Relaxed structures: YSc2InN4

The amount of Ti in YSc2InN4 was varied, by putting it in place of one Sc atom (site 2 of 2) in cells of 32 and 16 atoms. In each cell the atoms and the lattice relaxed.

Ti substituting for Sc (site 2 of 2) in YSc2InN4 (I-4m2), 12.5% Ti, relaxed in PBEsol:
32
Lattice="-4.6104 -4.6104 0 -4.6105 4.6105 0 -4.6104 0.0001 -9.1831" pbc="T T T"
N -11.527 0 -9.077
N -6.915 0 -9.077
N -6.916 -2.305 -6.971
N -6.916 2.305 -6.971
In -9.221 -2.298 -6.897
Sc -11.534 0 -6.881
Sc -6.907 0 -6.881
In -9.221 2.298 -6.896
N -9.221 0 -6.804
N -4.611 0 -6.727
N -6.846 0 -4.699
N -2.374 0 -4.699
Y -6.916 -2.305 -4.599
Sc -9.221 0 -4.599
Ti -4.611 0.001 -4.599
Y -6.916 2.305 -4.599
N -4.611 -2.237 -4.499
N -4.611 2.235 -4.499
N -4.61 0 -2.471
N -9.221 0 -2.394
Sc -4.61 -2.297 -2.317
In -6.923 0 -2.301
In -2.298 0 -2.302
Sc -4.61 2.297 -2.317
N -6.916 -2.305 -2.227
N -6.916 2.305 -2.227
N -4.611 -2.304 -0.121
N -4.611 2.304 -0.121
Sc -6.916 -2.305 -0.007
Y -9.221 0 -0.005
Y -4.61 0 -0.01
Sc -6.916 2.305 -0.007

Ti substituting for Sc (site 2 of 2) in YSc2InN4 (I-4m2), 25% Ti, spin-polarized, relaxed in PBEsol:
16
Lattice="-2.2966 2.2966 4.5698 2.2966 -2.2966 4.5698 4.5953 4.5953 0" pbc="T T T"
Y 0 0 0
Sc 2.298 2.298 0
N 2.298 2.298 2.195
Sc 2.288 -0.009 2.285
In 0.006 2.303 2.285
In 4.589 2.292 2.285
Sc 2.308 4.604 2.285
N 0 0 2.43
N 2.227 -0.004 4.479
N 2.368 4.6 4.479
Ti 0 0 4.57
Y 2.298 2.298 4.57
N -0.004 2.227 4.661
N 4.6 2.368 4.661
N 0 0 6.71
N 2.298 2.298 6.944
